Relaxed structures: HfSeTe

The amount of I in a sheet of HfSeTe was varied, by putting it in place of one Te atom in cells of 36, 21 and 12 atoms. In each cell the atoms and the in-plane lattice relaxed.

I substituting for Te in a sheet of HfSeTe, 8.33% I, relaxed in PBEsol (VASP):
36
Lattice="11.3538 -6.5551 0 0 13.1102 0 0 0 16.3786" pbc="T T F"
Se 5.65 -3.262 6.49
Se 3.775 0.008 6.509
Se 7.567 -0.012 6.509
Se 9.461 3.246 6.49
Se 1.919 3.293 6.49
Se 5.688 3.282 6.509
Se 0.002 6.543 6.509
Se 3.794 6.563 6.509
Se 1.881 9.837 6.509
Se 11.324 -6.538 6.552
Se 9.461 -3.312 6.552
Se 7.599 6.572 6.552
Hf 7.475 -4.316 7.986
Hf 1.879 -1.085 8.005
Hf 5.649 -1.071 8.005
Hf 9.461 -1.107 8.005
Hf 7.564 2.15 8.005
Hf 0.094 2.239 7.986
Hf 3.817 2.198 8.005
Hf 9.461 5.354 7.986
Hf 1.92 5.484 8.005
Hf 5.69 5.47 8.005
Hf 0.005 8.705 8.005
Hf 3.752 8.753 8.005
I 9.461 -5.463 9.852
Te 3.767 -2.175 9.873
Te 7.55 -2.18 9.87
Te 1.906 1.106 9.87
Te 5.677 1.093 9.883
Te 9.461 1.072 9.873
Te 0.019 4.375 9.87
Te 3.802 4.38 9.873
Te 7.574 4.351 9.87
Te 11.349 4.351 9.87
Te 1.892 7.648 9.883
Te 5.663 7.661 9.87

I substituting for Te in a sheet of HfSeTe, 8.33% I, relaxed in PBE (CP2K):
36
Lattice="11.6257 -6.7121 0 0 13.4242 0 0 0 16.3786" pbc="T T F"
Se 5.785 -3.34 6.489
Se 3.866 0.008 6.521
Se 7.749 -0.012 6.521
Se 9.688 3.324 6.489
Se 1.965 3.372 6.489
Se 5.824 3.36 6.521
Se 0.002 6.7 6.521
Se 3.885 6.72 6.521
Se 1.926 10.072 6.521
Se 11.591 -6.692 6.571
Se 9.688 -3.396 6.571
Se 7.785 6.732 6.571
Hf 7.636 -4.409 7.979
Hf 1.921 -1.109 8.006
Hf 5.78 -1.094 8.007
Hf 9.688 -1.138 8.006
Hf 7.745 2.197 8.007
Hf 0.114 2.303 7.979
Hf 3.913 2.253 8.007
Hf 9.688 5.462 7.979
Hf 1.97 5.618 8.007
Hf 5.83 5.603 8.006
Hf 0.005 8.909 8.007
Hf 3.837 8.965 8.007
I 9.688 -5.593 9.863
Te 3.855 -2.226 9.859
Te 7.731 -2.236 9.857
Te 1.948 1.135 9.857
Te 5.813 1.119 9.877
Te 9.688 1.096 9.859
Te 0.019 4.476 9.857
Te 3.895 4.486 9.859
Te 7.759 4.458 9.857
Te 11.617 4.458 9.857
Te 1.938 7.831 9.877
Te 5.802 7.847 9.857

I substituting for Te in a sheet of HfSeTe, 14.3% I, spin-polarized, relaxed in PBEsol (VASP):
21
Lattice="-1.882 9.7794 0 -7.5282 -6.5196 0 0 0 16.3786" pbc="T T F"
Se -5.629 -3.24 6.475
Se -7.528 0 6.495
Se -3.736 0.017 6.527
Se -0.029 0.015 6.527
Se -1.881 3.227 6.527
Se -5.672 3.265 6.475
Se -3.755 6.494 6.475
Hf -7.435 -4.304 7.987
Hf -1.892 -1.188 7.987
Hf -5.628 -1.047 8.008
Hf -7.572 2.169 8.008
Hf -3.847 2.232 7.987
Hf -5.646 5.433 8.005
Hf -1.857 5.398 8.008
Te -7.505 -2.166 9.892
Te -3.757 -2.183 9.892
Te -5.664 1.103 9.892
I -1.882 1.087 9.863
Te -3.776 4.346 9.892
Te -7.523 4.357 9.892
Te -1.887 7.582 9.892

I substituting for Te in a sheet of HfSeTe, 14.3% I, spin-polarized, relaxed in PBE (CP2K):
21
Lattice="-1.9345 10.0518 0 -7.7378 -6.7012 0 0 0 16.3786" pbc="T T F"
Se -5.777 -3.33 6.489
Se -7.738 0 6.515
Se -5.834 3.363 6.489
Se -3.864 6.668 6.489
Se -3.837 0.019 6.551
Se -0.032 0.018 6.551
Se -1.934 3.313 6.551
Hf -7.616 -4.41 7.974
Hf -1.945 -1.251 7.974
Hf -5.779 -1.059 8.015
Hf -7.8 2.226 8.015
Hf -3.98 2.311 7.974
Hf -1.897 5.534 8.015
Hf -5.803 5.584 8.021
Te -7.716 -2.232 9.871
Te -3.851 -2.238 9.873
Te -5.816 1.135 9.871
I -1.934 1.117 9.853
Te -7.743 4.485 9.873
Te -3.881 4.454 9.873
Te -1.944 7.798 9.871

I substituting for Te in a sheet of HfSeTe, 25% I, relaxed in PBEsol (VASP):
12
Lattice="-3.7791 6.5457 0 -3.7791 -6.5457 0 0 0 16.3786" pbc="T T F"
Se -1.89 -3.273 6.453
Se -3.762 0.01 6.529
Se -0.017 0.01 6.529
Se -1.89 3.253 6.529
Hf -3.731 -4.336 7.995
Hf -5.669 -1.091 8.01
Hf -1.89 -1.147 7.995
Hf -3.828 2.21 7.995
Te -3.774 -2.185 9.878
Te -5.669 1.097 9.878
I -1.89 1.091 9.879
Te -3.785 4.361 9.878

I substituting for Te in a sheet of HfSeTe, 25% I, relaxed in PBE (CP2K):
12
Lattice="-3.8629 6.6907 0 -3.8629 -6.6907 0 0 0 16.3786" pbc="T T F"
Se -1.931 -3.345 6.446
Se -3.844 0.011 6.539
Se -0.018 0.011 6.539
Se -1.931 3.324 6.539
Hf -3.804 -4.427 7.99
Hf -1.931 -1.183 7.99
Hf -5.794 -1.115 8.013
Hf -3.922 2.264 7.99
Te -3.855 -2.235 9.871
Te -5.794 1.125 9.871
I -1.931 1.115 9.889
Te -3.871 4.456 9.871
